Computed properties of PbSrCaMgSi2S8 (P3m1)

This crystal was modelled from BaSrCaMgSi2O8 (P3m1) by replacing O by S, then replacing Ba by Pb.

The geometry is from PBE (GPAW, 550 eV cutoff) under symmetry constraints. Single-point runs followed with the hybrid HSE06@PBE (GPAW). Values from the machine-learned potential PET-OMAD-S follow a separate relaxation.

Computing times, on virtual CPUs of a shared server
Method | k-points | One run
PBE (GPAW) | 5×5×3 | 3.7 min on 2 CPUs
TPSS (VASP) | 5×5×3 | not given
HSE06@PBE (GPAW) | 3×3×2 | 2 min on 4 CPUs
PET-OMAD-S | n/a | under 1 s on 1 CPU
One run is the wall time to compute the 14-atom cell from scratch, at fixed geometry with those k-points, plus any analysis of its bands, orbitals and charges, which differs between methods.

A machine-learned potential finds that this structure, once disturbed, distorts and gains at least 138 meV per atom. Spin-orbit coupling is left out of the properties listed below, though the crystal holds Pb. The formation energy's elemental references include the S8 molecule.

{"space_group": "P3m1 (No. 156)", "abc_angstrom": [6.77, 6.77, 8.233], "angles": [90, 90, 120], "sites": [["S", "1c", 0.6667, 0.3333, 0.5464], ["S", "1a", 0, 0, 0.4512], ["S", "3d", 0.0032, 0.5016, 0.1982], ["S", "3d", 0.165, 0.3301, 0.8109], ["Mg", "1b", 0.3333, 0.6667, 0.9954], ["Si", "1c", 0.6667, 0.3333, 0.3002], ["Si", "1a", 0, 0, 0.7019], ["Ca", "1a", 0, 0, 0.1183], ["Sr", "1c", 0.6667, 0.3333, 0.8803], ["Pb", "1b", 0.3333, 0.6667, 0.4791]]}

Property | PBE | HSE06@PBE | PET-OMAD-S
Band gap (eV) | 1.33 | 2.33 | n/a
Formation energy (eV/atom) | −1.011 | n/a | −1.058
Volume per atom (Å³) | 23.34 | n/a | 22.25
Harmonic-mean electron mass (m_e) | 0.382 | n/a | n/a

In PBE the gap is nearly direct; the valence edge is mainly S p.

At 0 K, PET-OMAD-S finds it unstable, with imaginary vibration at the zone centre (down to 128i cm⁻¹).